TaV2Ru3Co3Pt3 (P-1)

TaV2Ru3Co3Pt3 was derived from VRuCoPt (Pmmm) by replacing 33.3% of the V by Ta in an ordered pattern.

Structure relaxed by r2SCAN in a DFT program. Relaxed separately: the hybrid HSE06 and PBEsol.

Computing times, on virtual CPUs of a shared AMD EPYC server
Method | k-points | One run
r2SCAN | 7×7×5 | 2.5 min on 2 CPUs
PBEsol | 7×7×5 | 2.2 min on 1 CPU
r2SCAN+rVV10 | 7×7×5 | 97 s on 2 CPUs
HSEsol | 7×7×5 | 3.6 min on 8 CPUs
HSE06 | 7×7×5 | 3.8 min on 8 CPUs
One run is the wall time to compute the 12-atom cell from scratch, at fixed geometry with those k-points, plus any analysis of its bands, orbitals and charges, which differs between methods.

The properties listed below are for a state with no moment on Co. HSE06 tends to make a metal's bands too wide and its moments too large, so a GGA is often nearer to measurement. The density of states is a broadened average over interpolated bands, and can be 20% or more from the value at the Fermi level itself.

Formation energy (eV/atom): r2SCAN gives −0.301, HSE06 gives −0.238, PBEsol gives −0.347
Volume per atom (Å³): r2SCAN gives 13.23, HSE06 gives 13.08, PBEsol gives 13.05
Bulk modulus (GPa): PBEsol gives 292
Density of states within 0.4 eV of E_F (states/eV per atom): r2SCAN gives 0.71, HSE06 gives 0.35, PBEsol gives 0.81
Shear modulus (GPa): PBEsol gives 171
Debye temperature from elasticity (K): PBEsol gives 486

It has no band gap in r2SCAN, and the states at the Fermi level are mainly Co d and Ru d. It has none in HSEsol or HSE06 either.

At 0 K, r2SCAN finds no imaginary vibration at the zone centre. Its r2SCAN energy of mixing from VRuCoPt and TaRuCoPt in the Pmmm structure is +12 meV/atom.

The crystal is triclinic, P-1 (No. 2), with a = 5.215 Å, b = 5.353 Å, c = 6.500 Å, α = 87.1°, β = 89.5°, γ = 61.1°. Its sites are Ta 1a (0, 0, 0); V 2i (0.335, 0.333, 0.671); Co 1e (1/2, 1/2, 0), 2i (0.167, 0.168, 0.336); Ru 2i (0.164, 0.658, 0.341), 1d (1/2, 0, 0); Pt 1c (0, 1/2, 0), 2i (0.662, 0.167, 0.338).